Relaxed structures: HfTi5Ga6

One point defect at a time was put into HfTi5Ga6: Ga vacancy (next to 4 Ga, 2 Hf and 6 Ti); Hf-on-Ga antisite (next to 4 Ga, 2 Hf and 6 Ti). The perfect cell has 36 atoms. Its lattice was held, and the atoms relaxed.

A neutral Ga vacancy (next to 4 Ga, 2 Hf and 6 Ti) in HfTi5Ga6 (Immm), 36-atom cell, relaxed in r2SCAN:
{"group": "Imm2", "cell": {"a": 11.983, "b": 12.011, "c": 7.952}, "sites": [["Ga", "2a", 0, 0, 0.4229], ["Ga", "4c", 0.1663, 0.5, 0.4126], ["Ga", "4c", 0.1685, 0.5, 0.9198], ["Ga", "4d", 0, 0.332, 0.9186], ["Ga", "4d", 0, 0.3331, 0.4154], ["Ga", "8e", 0.1637, 0.1679, 0.9146], ["Ga", "8e", 0.1679, 0.1691, 0.4184], ["Hf", "2b", 0, 0.5, 0.6675], ["Hf", "4c", 0.1636, 0, 0.1611], ["Ti", "2b", 0, 0.5, 0.1657], ["Ti", "4c", 0.1671, 0, 0.6692], ["Ti", "4d", 0, 0.1681, 0.6681], ["Ti", "4d", 0, 0.1743, 0.1686], ["Ti", "8e", 0.1668, 0.3348, 0.1669], ["Ti", "8e", 0.167, 0.3304, 0.6664]]}

A neutral Ga vacancy (next to 4 Ga, 2 Hf and 6 Ti) in HfTi5Ga6 (Immm), 36-atom cell, relaxed in PBEsol:
{"group": "Imm2", "cell": {"a": 11.904, "b": 11.939, "c": 7.881}, "sites": [["Ga", "2b", 0, 0.5, 0.0899], ["Ga", "4c", 0.1664, 0, 0.0789], ["Ga", "4c", 0.1692, 0, 0.5868], ["Ga", "4d", 0, 0.1673, 0.0819], ["Ga", "4d", 0, 0.1679, 0.5854], ["Ga", "8e", 0.1639, 0.3315, 0.581], ["Ga", "8e", 0.1676, 0.3311, 0.0853], ["Hf", "2a", 0, 0, 0.3342], ["Hf", "4c", 0.1629, 0.5, 0.8267], ["Ti", "2a", 0, 0, 0.8323], ["Ti", "4c", 0.1665, 0.5, 0.337], ["Ti", "4d", 0, 0.3259, 0.8348], ["Ti", "4d", 0, 0.3318, 0.3353], ["Ti", "8e", 0.167, 0.1654, 0.8338], ["Ti", "8e", 0.1674, 0.1691, 0.3328]]}

A neutral Hf-on-Ga antisite (next to 4 Ga, 2 Hf and 6 Ti) in HfTi5Ga6 (Immm), 36-atom cell, relaxed in r2SCAN:
{"group": "Imm2", "cell": {"a": 11.983, "b": 12.011, "c": 7.952}, "sites": [["Ga", "2a", 0, 0, 0.4258], ["Ga", "4c", 0.1641, 0.5, 0.9211], ["Ga", "4c", 0.1675, 0.5, 0.4126], ["Ga", "4d", 0, 0.3305, 0.9185], ["Ga", "4d", 0, 0.3337, 0.4145], ["Ga", "8e", 0.1657, 0.1669, 0.9143], ["Ga", "8e", 0.1696, 0.1722, 0.4188], ["Hf", "2a", 0, 0, 0.9076], ["Hf", "2b", 0, 0.5, 0.6664], ["Hf", "4c", 0.1685, 0, 0.1724], ["Ti", "2b", 0, 0.5, 0.1671], ["Ti", "4c", 0.1719, 0, 0.6619], ["Ti", "4d", 0, 0.1712, 0.6625], ["Ti", "4d", 0, 0.1728, 0.1703], ["Ti", "8e", 0.1651, 0.3339, 0.1662], ["Ti", "8e", 0.166, 0.3307, 0.6671]]}

A neutral Hf-on-Ga antisite (next to 4 Ga, 2 Hf and 6 Ti) in HfTi5Ga6 (Immm), 36-atom cell, relaxed in PBEsol:
{"group": "Imm2", "cell": {"a": 11.904, "b": 11.939, "c": 7.881}, "sites": [["Ga", "2b", 0, 0.5, 0.0925], ["Ga", "4c", 0.1644, 0, 0.5881], ["Ga", "4c", 0.1672, 0, 0.0789], ["Ga", "4d", 0, 0.1667, 0.081], ["Ga", "4d", 0, 0.1692, 0.5854], ["Ga", "8e", 0.1662, 0.3324, 0.5808], ["Ga", "8e", 0.1692, 0.3282, 0.0857], ["Hf", "2a", 0, 0, 0.333], ["Hf", "2b", 0, 0.5, 0.574], ["Hf", "4c", 0.1682, 0.5, 0.8381], ["Ti", "2a", 0, 0, 0.8338], ["Ti", "4c", 0.1714, 0.5, 0.3296], ["Ti", "4d", 0, 0.3279, 0.8363], ["Ti", "4d", 0, 0.3292, 0.33], ["Ti", "8e", 0.1652, 0.1663, 0.8329], ["Ti", "8e", 0.1661, 0.169, 0.3337]]}
